Tetragonal NbW3Rh4Ni8 from first principles

NbW3Rh4Ni8 was built from TaRhNi2 (P4/mmm) by replacing Ta by W, then replacing 25% of the W by Nb in an ordered pattern.

Method
r2SCAN: meta-GGA DFT (our DFT code), gave the structure
HSE06: hybrid DFT (our DFT code), relaxed for itself
PBEsol: plane-wave DFT (our DFT code), relaxed for itself

Computing times, on virtual CPUs of a shared AMD EPYC server
Method | k-points | One run
r2SCAN (our DFT code) | 6×6×6 | 98 s on 1 CPU
r2SCAN (VASP) | 6×6×6 | not given
PBEsol (our DFT code) | 6×6×6 | 70 s on 1 CPU
r2SCAN (our DFT code, second run) | 6×6×6 | 2.3 min on 2 CPUs
HSE06 (our DFT code) | 6×6×6 | 98 s on 12 CPUs
One run is the wall time to compute the 16-atom cell from scratch, at fixed geometry with those k-points, plus any analysis of its bands, orbitals and charges, which differs between methods.

The properties listed below are for a state with no moment on Ni. HSE06 tends to make a metal's bands too wide and its moments too large, so a GGA is often nearer to measurement. The density of states is a broadened average over interpolated bands, and can be 20% or more from the value at the Fermi level itself.

Structure
The crystal is tetragonal (I4/mmm). Its primitive cell in extended XYZ format, in Å:
16
Lattice="-3.6847 -3.6847 -3.7242 3.6847 3.6847 -3.7242 3.6847 -3.6847 3.7242" pbc="T T T"
Ni 3.685 -1.818 -1.848
Ni 0 -1.867 -1.876
Ni 3.685 1.818 -1.848
Ni 0 -5.502 -1.876
Ni -1.818 -3.685 -1.848
Ni 1.818 -3.685 -1.848
Ni 5.502 0 -1.876
Ni 1.867 0 -1.876
Rh -1.831 -1.831 -3.724
Rh 1.831 -1.831 -3.724
Rh 1.854 -1.854 0
Rh 1.831 1.831 -3.724
Nb 0 0 0
W 3.685 0 0
W 0 -3.685 0
W 0 0 -3.724

Properties
Property | r2SCAN | HSE06 | PBEsol
Formation energy (eV/atom) | −0.084 | −0.037 | −0.133
Volume per atom (Å³) | 12.64 | 12.52 | 12.50
Bulk modulus (GPa) | n/a | n/a | 272
Density of states within 0.4 eV of E_F (states/eV per atom) | 0.95 | 0.72 | 0.99
Shear modulus (GPa) | n/a | n/a | 98
Debye temperature from elasticity (K) | n/a | n/a | 401

It has no band gap in r2SCAN, and the states at the Fermi level are mainly W d and Ni d. It has none in HSE06 either.

Stability
At 0 K, PBEsol finds no imaginary vibration at the zone centre.